Relaxed structures: ZnSe

The crystal structure of ZnSe was changed from rocksalt to NiAs type, R3m, zinc blende or wurtzite. The composition was held, and the atoms and the lattice relaxed within each structure's symmetry.

ZnSe (Fm-3m), relaxed in r2SCAN-L (VASP):
{"group": "Fm-3m", "cell": {"a": 5.337}, "sites": [["Se", "4b", 0, 0, 0.5], ["Zn", "4a", 0, 0, 0]]}

ZnSe (P63/mmc), unstable to distortion according to a learned potential, relaxed in r2SCAN-L (VASP):
{"group": "P6_3/mmc", "cell": {"a": 3.797, "c": 6.149}, "sites": [["Se", "2c", "1/3", "2/3", 0.25], ["Zn", "2a", 0, 0, 0]]}

ZnSe (F-43m), started as R3m, relaxed in r2SCAN (our DFT code):
{"group": "F-43m", "cell": {"a": 5.666}, "sites": [["Se", "4c", 0.25, 0.25, 0.25], ["Zn", "4a", 0, 0, 0]]}

ZnSe (F-43m), started as R3m, relaxed in r2SCAN-L (VASP):
{"group": "F-43m", "cell": {"a": 5.68}, "sites": [["Se", "4c", 0.25, 0.25, 0.25], ["Zn", "4b", 0, 0, 0.5]]}

ZnSe (P63mc), relaxed in r2SCAN (our DFT code):
{"group": "P6_3mc", "cell": {"a": 3.999, "c": 6.571}, "sites": [["Se", "2b", "1/3", "2/3", 0.375], ["Zn", "2b", "1/3", "2/3", 0.001]]}

ZnSe (P63mc), relaxed in r2SCAN-L (VASP):
{"group": "P6_3mc", "cell": {"a": 4.01, "c": 6.58}, "sites": [["Se", "2b", "1/3", "2/3", 0.3753], ["Zn", "2b", "1/3", "2/3", 0.0007]]}
